Relaxed structures: HfTi4N5

Hydrostatic pressure was applied to HfTi4N5. The atoms and the lattice relaxed at each pressure.

HfTi4N5 (Immm), at 2 GPa, relaxed in PBE (Quantum ESPRESSO):
{"group": "Immm", "cell": {"a": 3.046, "b": 4.311, "c": 15.235}, "sites": [["Hf", "2a", 0, 0, 0], ["N", "2d", 0, 0.5, 0], ["N", "4j", 0, 0.5, 0.2005], ["N", "4j", 0, 0.5, 0.3957], ["Ti", "4i", 0, 0, 0.2024], ["Ti", "4i", 0, 0, 0.3954]]}
